Relaxed structures: Cr

One point defect at a time was put into pure Cr: Cr interstitial; O interstitial. The perfect cell has 32 atoms. Its lattice was held, and the atoms relaxed.

A neutral Cr interstitial in Cr (Im-3m), 32-atom cell, relaxed in r2SCAN:
{"group": "R-3m", "cell": {"a": 8.0, "c": 19.596}, "sites": [["Cr", "3b", 0, 0, 0.5], ["Cr", "6c", 0, 0, 0.0511], ["Cr", "6c", 0, 0, 0.1538], ["Cr", "6c", 0, 0, 0.2603], ["Cr", "6c", 0, 0, 0.3778], ["Cr", "9d", 0, 0.5, 0.5], ["Cr", "9e", 0, 0.5, 0], ["Cr", "18h", 0.004, 0.502, 0.1236], ["Cr", "18h", 0.0044, 0.5022, 0.3725], ["Cr", "18h", 0.0053, 0.5027, 0.2484]]}

A neutral Cr interstitial in Cr (Im-3m), 32-atom cell, relaxed in PBEsol:
{"group": "R-3m", "cell": {"a": 7.958, "c": 19.493}, "sites": [["Cr", "3b", 0, 0, 0.5], ["Cr", "6c", 0, 0, 0.0509], ["Cr", "6c", 0, 0, 0.1537], ["Cr", "6c", 0, 0, 0.2603], ["Cr", "6c", 0, 0, 0.3779], ["Cr", "9d", 0, 0.5, 0.5], ["Cr", "9e", 0, 0.5, 0], ["Cr", "18h", 0.0038, 0.5019, 0.1234], ["Cr", "18h", 0.0044, 0.5022, 0.3723], ["Cr", "18h", 0.0053, 0.5026, 0.2481]]}

A neutral O interstitial in Cr (Im-3m), 32-atom cell, relaxed in r2SCAN:
{"group": "I-42m", "cell": {"a": 8.0, "c": 11.314}, "sites": [["Cr", "8i", 0.1211, 0.1211, 0.9376], ["Cr", "8i", 0.1244, 0.1244, 0.1873], ["Cr", "8i", 0.1269, 0.1269, 0.6902], ["Cr", "8i", 0.1441, 0.1441, 0.4335], ["Cr", "16j", 0.122, 0.3723, 0.8117], ["Cr", "16j", 0.1225, 0.3742, 0.0634], ["O", "2b", 0, 0, 0.5]]}

A neutral O interstitial in Cr (Im-3m), 32-atom cell, relaxed in PBEsol:
{"group": "I-42m", "cell": {"a": 7.958, "c": 11.254}, "sites": [["Cr", "8i", 0.1212, 0.1212, 0.0626], ["Cr", "8i", 0.1247, 0.1247, 0.8125], ["Cr", "8i", 0.1265, 0.1265, 0.3103], ["Cr", "8i", 0.1443, 0.1443, 0.5665], ["Cr", "16j", 0.1217, 0.3724, 0.1885], ["Cr", "16j", 0.1223, 0.3746, 0.9366], ["O", "2b", 0, 0, 0.5]]}
